Crystal record: FeCoPtNi (Pm)

The starting structure is that of NiFe (P4/mmm), with 1/2 of the Fe replaced by Pt and 1/2 of the Ni replaced by Co in one ordered arrangement.

Method
PBEsol: plane-wave DFT (VASP), gave the structure
PET-OMat-S: machine-learned potential, relaxed for itself
r2SCAN: meta-GGA DFT (VASP), at the PBEsol geometry

Computing times, on virtual CPUs of a shared server
Method | k-points | One run
PBEsol (VASP) | 5×11×4 | 2.7 min on 12 CPUs
r2SCAN (VASP) | 5×11×4 | 13 min on 12 CPUs
PET-OMat-S | n/a | under 1 s on 1 CPU
One run is the wall time to compute the 12-atom cell from scratch, at fixed geometry with those k-points, plus any analysis of its bands, orbitals and charges, which differs between methods.

The density of states is a broadened average over interpolated bands, and can be 20% or more from the value at the Fermi level itself. The spins were started parallel, and another order may lie lower. The k-mesh alone can make changes of about 3% in the density of states, so its trend here is hardly resolved.

Structure
Monoclinic, Pm (No. 6), with a = 6.991 Å, b = 2.611 Å, c = 8.565 Å, β = 114.0°
Fe 1a (0.170, 0, 0.333), 1a (0.335, 0, 0.665), 1a (0.661, 0, 0.335)
Co 1b (0.340, 1/2, 0.180), 1b (0.489, 1/2, 0.499), 1b (0.655, 1/2, 0.821)
Ni 1b (0.839, 1/2, 0.184), 1b (0.014, 1/2, 0.496), 1b (0.168, 1/2, 0.825)
Pt 1a (0.001, 0, 0.007), 1a (0.501, 0, 0.001), 1a (0.828, 0, 0.655)

Stability
At 0 K, PET-OMat-S finds no imaginary vibration in a supercell of 48 atoms.

Properties
Property | PBEsol | PET-OMat-S | r2SCAN
Formation energy (eV/atom) | −0.053 | −0.072 | n/a
Spin moment per atom (μB) | 1.31 | n/a | 1.46
Volume per atom (Å³) | 11.90 | 12.41 | n/a
Bulk modulus (GPa) | n/a | 171 | n/a
Density of states within 0.4 eV of E_F (states/eV per atom) | 1.09 | n/a | 0.79

It has no band gap in PBEsol, and the states at the Fermi level are mainly Co d, Ni d and Fe d.

Experiment
A sample of this composition has been made, with a cell that fits Fm-3m (Kitagawa, 2022).